Relaxed structures: YPo

The amount of Bi in YPo was varied, by putting it in place of one Po atom in cells of 32, 16 and 8 atoms. In each cell the atoms and the lattice relaxed.

YPo (Fm-3m), relaxed in LAK (VASP):
{"group": "Fm-3m", "cell": {"a": 6.43}, "sites": [["Po", "4b", 0, 0, 0.5], ["Y", "4a", 0, 0, 0]]}

Bi substituting for Po in YPo (Fm-3m), 6.25% Bi, relaxed in r2SCAN (our DFT code):
{"group": "Im-3m", "cell": {"a": 12.675}, "sites": [["Bi", "2a", 0, 0, 0], ["Po", "6b", 0, 0, 0.5], ["Po", "24h", 0, 0.2501, 0.2501], ["Y", "8c", 0.25, 0.25, 0.25], ["Y", "12d", 0, 0.25, 0.5], ["Y", "12e", 0, 0, 0.2434]]}

Bi substituting for Po in YPo (Fm-3m), 6.25% Bi, relaxed in PBEsol (our DFT code):
{"group": "Im-3m", "cell": {"a": 12.507}, "sites": [["Bi", "2a", 0, 0, 0], ["Po", "6b", 0, 0, 0.5], ["Po", "24h", 0, 0.25, 0.25], ["Y", "8c", 0.25, 0.25, 0.25], ["Y", "12d", 0, 0.25, 0.5], ["Y", "12e", 0, 0, 0.2453]]}

Bi substituting for Po in YPo (Fm-3m), 12.5% Bi, relaxed in r2SCAN (our DFT code):
{"group": "Fm-3m", "cell": {"a": 12.679}, "sites": [["Bi", "4a", 0, 0, 0], ["Po", "4b", 0, 0, 0.5], ["Po", "24d", 0, 0.25, 0.25], ["Y", "8c", 0.25, 0.25, 0.25], ["Y", "24e", 0, 0, 0.2413]]}

Bi substituting for Po in YPo (Fm-3m), 12.5% Bi, relaxed in PBEsol (our DFT code):
{"group": "Fm-3m", "cell": {"a": 12.505}, "sites": [["Bi", "4a", 0, 0, 0], ["Po", "4b", 0, 0, 0.5], ["Po", "24d", 0, 0.25, 0.25], ["Y", "8c", 0.25, 0.25, 0.25], ["Y", "24e", 0, 0, 0.2438]]}

Bi substituting for Po in YPo (Fm-3m), 25% Bi, relaxed in r2SCAN (our DFT code):
{"group": "Pm-3m", "cell": {"a": 6.332}, "sites": [["Bi", "1b", 0.5, 0.5, 0.5], ["Po", "3d", 0, 0, 0.5], ["Y", "1a", 0, 0, 0], ["Y", "3c", 0, 0.5, 0.5]]}

Bi substituting for Po in YPo (Fm-3m), 25% Bi, relaxed in PBEsol (our DFT code):
{"group": "Pm-3m", "cell": {"a": 6.249}, "sites": [["Bi", "1b", 0.5, 0.5, 0.5], ["Po", "3d", 0, 0, 0.5], ["Y", "1a", 0, 0, 0], ["Y", "3c", 0, 0.5, 0.5]]}

Bi substituting for Po in YPo (Fm-3m), 25% Bi, relaxed in LAK (VASP):
{"group": "Pm-3m", "cell": {"a": 6.425}, "sites": [["Bi", "1b", 0.5, 0.5, 0.5], ["Po", "3d", 0, 0, 0.5], ["Y", "1a", 0, 0, 0], ["Y", "3c", 0, 0.5, 0.5]]}

Bi substituting for Po in YPo (Fm-3m), 25% Bi, relaxed in HSE06 (our DFT code):
{"group": "Pm-3m", "cell": {"a": 6.304}, "sites": [["Bi", "1b", 0.5, 0.5, 0.5], ["Po", "3d", 0, 0, 0.5], ["Y", "1a", 0, 0, 0], ["Y", "3c", 0, 0.5, 0.5]]}
